Relaxed structures: Ga2NAs

Films of Ga2NAs with (110) faces were cut to different thicknesses. Each has the bulk's composition, and bare surfaces. Indices refer to the conventional cell of the ordered crystal (C2/m). The in-plane lattice was held at the bulk's, and all atoms relaxed.

The (110) surface of Ga2NAs (C2/m), 3.4 Å film, relaxed in PBEsol (VASP):
8
Lattice="6.2225 -0.0009 0 -1.0686 6.3052 0 0 0 15.7229" pbc="T T F"
As 0.998 4.837 6.68
N 1.127 2.986 7.007
Ga 2.675 2.18 7.711
Ga -0.363 2.181 7.767
Ga -0.705 6.117 7.956
Ga 2.479 6.117 8.012
N 4.027 5.311 8.716
As 4.156 3.46 9.043

The (110) surface of Ga2NAs (C2/m), 6.8 Å film, relaxed in PBEsol (VASP):
16
Lattice="6.2225 -0.0009 0 -1.0686 6.3052 0 0 0 19.1258" pbc="T T F"
As 1.08 4.404 6.524
Ga -0.835 6.113 7.019
N 1.133 2.807 7.509
Ga 2.834 2.075 7.813
Ga 2.205 6.002 8.068
N 4.084 5.598 8.473
As 4.23 3.734 8.907
Ga 0.218 2.634 9.165
Ga 6.004 0.355 9.961
As 0.924 5.56 10.219
N 1.07 3.696 10.653
Ga 2.948 3.292 11.058
Ga 3.388 0.913 11.312
N 5.089 0.182 11.616
Ga -0.234 3.182 12.107
As 4.074 4.89 12.602

The (110) surface of Ga2NAs (C2/m), 10.2 Å film, relaxed in PBEsol (VASP):
24
Lattice="6.2225 -0.0009 0 -1.0686 6.3052 0 0 0 22.5287" pbc="T T F"
As 1.075 4.31 6.541
Ga -0.811 6.144 7.025
N 1.075 2.794 7.657
Ga 2.796 2.072 7.773
Ga 2.213 5.988 8.011
N 4.093 5.674 8.536
As 4.249 3.765 8.768
Ga 0.182 2.715 9.344
Ga 5.972 0.406 10.043
As 0.98 5.679 10.157
N 1.106 3.824 10.734
Ga 2.964 3.144 10.834
Ga 3.258 0.841 11.694
N 5.116 0.162 11.794
As 4.173 4.611 12.372
Ga 0.25 3.579 12.486
Ga -0.183 1.271 13.184
As 1.973 0.22 13.761
N 1.061 4.617 13.993
Ga 2.94 4.302 14.517
Ga 3.426 1.913 14.756
N 5.147 1.192 14.872
Ga -0.258 4.148 15.504
As 4.079 5.98 15.987
